Relaxed structures: Pt3PdSi4

Biaxial strain was applied to Pt3PdSi4 in the (100) plane. Positive strain is tensile. Indices refer to the conventional cell of the ordered crystal (Pm). The atoms and the rest of the lattice relaxed, so that the only stress is the imposed one.

Pt3PdSi4 (Pm), +3.6% biaxial strain in the (100) plane, relaxed in PBEsol (VASP):
{"group": "Pm", "cell": {"a": 5.399, "b": 3.695, "c": 6.173, "beta": 90.17}, "sites": [["Pd", "1a", 0.9984, 0, 0.1929], ["Pt", "1a", 0.4983, 0, 0.3039], ["Pt", "1b", 0.0027, 0.5, 0.8091], ["Pt", "1b", 0.5017, 0.5, 0.6939], ["Si", "1a", 0.18, 0, 0.5839], ["Si", "1a", 0.6819, 0, 0.9146], ["Si", "1b", 0.3212, 0.5, 0.0859], ["Si", "1b", 0.8159, 0.5, 0.4158]]}

Pt3PdSi4 (Pm), +3.6% biaxial strain in the (100) plane, relaxed in PBE (CP2K):
{"group": "Pm", "cell": {"a": 5.484, "b": 3.733, "c": 6.237, "beta": 90.21}, "sites": [["Pd", "1a", 0.9957, 0, 0.1943], ["Pt", "1a", 0.4956, 0, 0.3026], ["Pt", "1b", 0.0056, 0.5, 0.8074], ["Pt", "1b", 0.5043, 0.5, 0.6954], ["Si", "1a", 0.1827, 0, 0.585], ["Si", "1a", 0.6839, 0, 0.9134], ["Si", "1b", 0.3195, 0.5, 0.0864], ["Si", "1b", 0.8127, 0.5, 0.4155]]}

Pt3PdSi4 (Pm), +3.6% biaxial strain in the (100) plane, other dimensions held, relaxed in PBEsol (VASP):
{"group": "Pm", "cell": {"a": 5.575, "b": 3.695, "c": 6.173, "beta": 90.09}, "sites": [["Pd", "1a", 0.9944, 0, 0.1952], ["Pt", "1a", 0.4941, 0, 0.3017], ["Pt", "1b", 0.0067, 0.5, 0.808], ["Pt", "1b", 0.5052, 0.5, 0.6952], ["Si", "1a", 0.183, 0, 0.5839], ["Si", "1a", 0.6843, 0, 0.915], ["Si", "1b", 0.3198, 0.5, 0.0841], ["Si", "1b", 0.8126, 0.5, 0.417]]}
